Crystal record: Cu4AgSn (C2)

Cu4AgSn was derived from Au5Sn (R32) by replacing 80% of the Au by Cu in an ordered pattern, then replacing Au by Ag.

Method
Structure relaxed by r2SCAN in our DFT code. Relaxed separately: the hybrid HSE06 (our DFT code), PBEsol (our DFT code) and the machine-learned potential MACE-MPA-0.

Computing times, on virtual CPUs of a shared AMD EPYC server
Method | k-points | One run
r2SCAN (our DFT code) | 9×9×9 | 4.2 min on 1 CPU
r2SCAN (VASP) | 9×9×9 | not given
PBEsol (our DFT code) | 9×9×9 | 2 min on 1 CPU
TM (VASP) | 9×9×9 | not given
r2SCAN (our DFT code, second run) | 9×9×9 | 94 s on 1 CPU
HSE12s (our DFT code) | 7×7×7 | 1.7 min on 4 CPUs
HSE06 (our DFT code) | 7×7×7 | 92 s on 4 CPUs
MACE-MPA-0 | n/a | under 1 s on 1 CPU
One run is the wall time to compute the 6-atom cell from scratch, at fixed geometry with those k-points, plus any analysis of its bands, orbitals and charges, which differs between methods.

HSE06 tends to make a metal's bands too wide and its moments too large, so a GGA is often nearer to measurement. The density of states is a broadened average over interpolated bands, and can be 20% or more from the value at the Fermi level itself.

Structure
Monoclinic, C2 (No. 5), with a = 8.017 Å, b = 4.766 Å, c = 5.261 Å, β = 122.3°
Sn 2b (0, 0.516, 1/2)
Cu 4c (0.162, 0.006, 0.503), 4c (0.163, 0.828, 0.006)
Ag 2a (0, 0.317, 0)

Stability
At 0 K, PBEsol finds no imaginary vibration at the zone centre, though HSE06 finds it unstable against strain. In r2SCAN it is unstable against its elements.

Properties
Property | r2SCAN | HSE06 | PBEsol | MACE-MPA-0
Formation energy (eV/atom) | 0.088 | 0.015 | 0.042 | 0.054
Volume per atom (Å³) | 14.16 | 14.62 | 13.90 | 14.63
Bulk modulus (GPa) | n/a | n/a | n/a | 109
Density of states at E_F (states/eV per atom) | 0.27 | 0.22 | 0.28 | n/a
Highest phonon at Γ (cm⁻¹) | n/a | 200 | 219 | 197

It has no band gap in r2SCAN. It has none in HSE12s or HSE06 either.